Relaxed structures: KMnF3

The amount of O in KMnF3 was varied, by putting it in place of one F atom (3-fold site) in cells of 40 and 20 atoms. In each cell the atoms and the lattice relaxed.

KMnF3 (Pnma), spin-polarized, not the ground state, relaxed in r2SCAN:
{"group": "Pnma", "cell": {"a": 5.894, "b": 8.354, "c": 5.915}, "sites": [["F", "4c", 0.0039, 0.25, 0.0399], ["F", "8d", 0.2285, 0.0205, 0.7286], ["K", "4c", 0.0121, 0.75, 0.4984], ["Mn", "4a", 0, 0, 0]]}

O substituting for F (3-fold site) in KMnF3 (Pnma), 4.17% O, spin-polarized, not the ground state, relaxed in r2SCAN:
40
Lattice="-5.8939 -0.0137 -5.8926 5.7818 -0.0003 -5.7811 5.8286 -8.375 0.0457" pbc="T T T"
F 2.922 -6.296 -8.826
K 5.742 -6.335 -8.713
Mn 2.834 -4.2 -8.734
K -0.058 -2.072 -8.728
F 2.809 -2.082 -8.712
Mn 8.558 -8.378 -8.573
F 1.149 -4.267 -7.523
F 6.98 -4.315 -7.474
F 1.389 -8.218 -7.283
F -1.53 -0.017 -7.285
O 7.226 -8.344 -7.233
F -1.755 -4.188 -7.096
F 4.072 -4.198 -7.03
Mn 5.882 -8.377 -5.898
F -0.033 -2.083 -5.856
F 5.875 -2.094 -5.888
K 2.89 -6.354 -5.786
F -0.16 -6.296 -5.755
K 8.661 -6.315 -5.793
Mn -0.062 -4.2 -5.838
Mn 5.778 -4.19 -5.793
K 2.847 -2.061 -5.821
K -2.924 -2.044 -5.815
F 5.716 -6.308 -5.724
F 1.643 -4.208 -4.601
F 7.469 -4.185 -4.534
F 1.433 -8.383 -4.374
F -1.509 -0.047 -4.393
F 7.208 -8.373 -4.302
F 4.333 -0.164 -4.34
F -1.266 -4.099 -4.156
F 4.559 -4.101 -4.114
F 2.954 -6.308 -2.95
K 5.767 -6.333 -2.908
Mn 2.88 -4.191 -2.894
K -0.048 -2.037 -2.936
Mn 2.888 -0.001 -2.888
F 2.778 -2.094 -2.804
F -1.459 -0.007 -1.51
Mn 0.002 -0.001 -0.002

O substituting for F (3-fold site) in KMnF3 (Pnma), 4.17% O, spin-polarized, not the ground state, relaxed in PBEsol:
40
Lattice="-5.8866 -0.0127 -5.8866 5.7597 0.0002 -5.7602 5.8142 -8.3595 0.0542" pbc="T T T"
F 1.558 -4.184 -10.399
F 2.919 -6.283 -8.823
K 5.724 -6.333 -8.675
Mn 2.817 -4.198 -8.71
K -0.055 -2.059 -8.695
F 2.786 -2.09 -8.678
Mn 8.524 -8.36 -8.541
F 1.134 -4.277 -7.506
F 6.956 -4.321 -7.444
F 1.375 -8.169 -7.265
F -1.544 -0.01 -7.277
O 7.196 -8.322 -7.204
F 4.049 -4.195 -7.003
Mn 5.86 -8.36 -5.876
F -0.041 -2.09 -5.856
F 5.866 -2.09 -5.892
K 2.879 -6.344 -5.76
K 8.621 -6.308 -5.779
Mn -0.07 -4.198 -5.823
Mn 5.756 -4.176 -5.771
K -2.918 -2.041 -5.798
K 2.823 -2.048 -5.818
F -0.179 -6.283 -5.717
F 5.691 -6.284 -5.689
F 1.637 -4.19 -4.591
F -1.509 -0.054 -4.387
F -4.398 -0.014 -4.424
F 4.316 -0.194 -4.324
F 1.378 -0.005 -4.329
F -1.266 -4.079 -4.146
F 4.548 -4.07 -4.092
F 2.947 -6.284 -2.952
K 5.739 -6.322 -2.9
Mn 2.87 -4.176 -2.884
K -0.055 -2.028 -2.935
Mn 2.877 -0.002 -2.878
F 2.751 -2.09 -2.769
F 4.365 -8.36 -1.447
F 4.128 -4.177 -1.195
Mn 0.002 -0.002 -0.003

O substituting for F (3-fold site) in KMnF3 (Pnma), 8.33% O, spin-polarized, not the ground state, relaxed in r2SCAN:
20
Lattice="-5.7818 0 -0.1078 -0.108 0 -5.7818 0 -8.3638 0" pbc="T T T"
K -2.987 -6.361 -5.824
F -0.13 -6.299 -5.762
F -0.13 -2.065 -5.762
K -2.987 -2.003 -5.824
F -4.168 -4.182 -4.67
F -4.423 0 -4.41
F -1.533 0 -4.368
F -1.246 -4.182 -4.083
F -2.925 -6.299 -2.966
F -2.925 -2.065 -2.966
K -0.062 -6.347 -2.899
Mn -2.945 -4.182 -2.946
K -0.062 -2.017 -2.899
Mn -3.039 0 -2.848
F -4.647 -4.182 -1.81
O -4.356 0 -1.521
F -1.466 0 -1.48
F -1.725 -4.182 -1.223
Mn -5.686 0 -0.202
Mn -0.001 -4.182 0

O substituting for F (3-fold site) in KMnF3 (Pnma), 8.33% O, spin-polarized, not the ground state, relaxed in PBEsol:
20
Lattice="-5.7632 0 -0.111 -0.1112 0 -5.7632 0 -8.36 0" pbc="T T T"
K -2.987 -6.369 -5.813
Mn -0.114 -4.18 -5.761
K -2.987 -1.991 -5.813
F -0.136 -6.279 -5.742
F -0.136 -2.081 -5.742
F -4.164 -4.18 -4.65
F -4.414 0 -4.399
F -1.531 0 -4.356
F -1.252 -4.18 -4.077
F -2.916 -6.279 -2.962
F -2.916 -2.081 -2.961
K -0.059 -6.359 -2.885
Mn -2.935 -4.18 -2.94
K -0.059 -2.001 -2.885
Mn -3.031 0 -2.843
F -4.617 -4.18 -1.791
O -4.344 0 -1.518
F -1.462 0 -1.476
F -1.713 -4.18 -1.227
Mn -5.669 0 -0.205
